Relaxed structures: Cd2SSe

Films of Cd2SSe with (11-20) faces were cut to different thicknesses. Each has the bulk's composition, and bare surfaces. Indices refer to the conventional cell of the ordered crystal (R3m). On the cubic axes of the simpler crystal in which S and Se aren't told apart, (11-20) is of the type {110}. The in-plane lattice was held at the bulk's, and all atoms relaxed.

The (11-20) surface of Cd2SSe (R3m), 4.2 Å film, relaxed in PBEsol (GPAW):
8
Lattice="7.2883 0 0 -2.4211 6.8611 0 0 0 15.1003" pbc="T T F"
Se 1.044 4.415 6.198
S 5.89 0.984 6.4
Cd -1.045 3.288 7.202
Cd 1.418 6.75 7.224
Cd 2.628 3.32 7.877
Cd -2.255 6.719 7.899
S 4.68 4.415 8.7
Se 2.254 0.984 8.903

The (11-20) surface of Cd2SSe (R3m), 6.3 Å film, relaxed in PBEsol (GPAW):
12
Lattice="7.2883 0 0 -2.4211 6.8611 0 0 0 17.2006" pbc="T T F"
Se 1.22 4.267 6.268
S 6.044 0.897 6.424
Cd -1.052 3.289 6.945
Cd 1.446 6.738 6.879
Cd 7.053 0.093 8.6
Se 2.265 0.966 8.6
Cd 2.279 3.616 8.6
S 4.719 4.396 8.6
Cd -1.052 3.289 10.256
Cd 1.446 6.738 10.322
S 6.044 0.897 10.777
Se 1.22 4.267 10.933

The (11-20) surface of Cd2SSe (R3m), 8.4 Å film, relaxed in PBEsol (GPAW):
16
Lattice="7.2883 0 0 -2.4211 6.8611 0 0 0 19.301" pbc="T T F"
Se 1.19 4.294 6.173
S 6.029 0.902 6.433
Cd 1.474 6.696 7.019
Cd -0.984 3.263 7.074
Cd 2.393 3.535 8.352
Cd 7.137 0.034 8.482
Se 2.321 0.931 8.734
S 4.766 4.36 8.677
S 5.976 0.929 10.624
Se 1.11 4.361 10.567
Cd 5.926 3.464 10.819
Cd 3.603 0.104 10.949
Cd -2.195 6.694 12.227
Cd 2.684 3.266 12.281
S 4.818 4.332 12.868
Se 2.401 0.863 13.128
